Relaxed structures: NbWS2Se2

Sheets with different numbers of (100) layers were taken from layered NbWS2Se2, stacked as in the bulk. Indices refer to the conventional cell of the ordered crystal (Cm). Each sheet stands free in vacuum, and its atoms and in-plane lattice relaxed.

NbWS2Se2 (Cm), relaxed in PBE+D3(BJ) (GPAW):
{"group": "Cm", "cell": {"a": 12.309, "b": 3.288, "c": 5.705, "beta": 99.47}, "sites": [["Nb", "2a", 0.4989, 0, 0.5074], ["S", "2a", 0.1269, 0.5, 0.8833], ["S", "2a", 0.371, 0, 0.7934], ["Se", "2a", 0.1374, 0, 0.3773], ["Se", "2a", 0.3602, 0.5, 0.2778], ["W", "2a", 0.4994, 0.5, 0.992]]}

A sheet of NbWS2Se2 (Cm), 1 layer, relaxed in PBE+D3(BJ) (GPAW):
6
Lattice="5.7205 0 0 0 3.2977 0 0 0 16.3697" pbc="T T F"
Se 3.843 0 6.477
S 0.922 1.649 6.647
W 0.022 0 8.183
Nb 2.841 1.649 8.183
S 0.922 1.649 9.719
Se 3.843 0 9.889

A sheet of NbWS2Se2 (Cm), 2 layers, relaxed in PBE+D3(BJ) (GPAW):
12
Lattice="5.7115 0 0 0 3.29 0 0 0 22.4485" pbc="T T F"
Se 3.852 0 6.453
S 0.926 1.645 6.626
W 0.035 0 8.174
Nb 2.841 1.645 8.161
S 0.935 1.645 9.708
Se 3.842 0 9.855
Se 2.806 1.645 12.593
S 5.616 0 12.735
Nb 1.806 0 14.285
W 4.715 1.645 14.266
S 5.603 0 15.82
Se 2.821 1.645 15.992
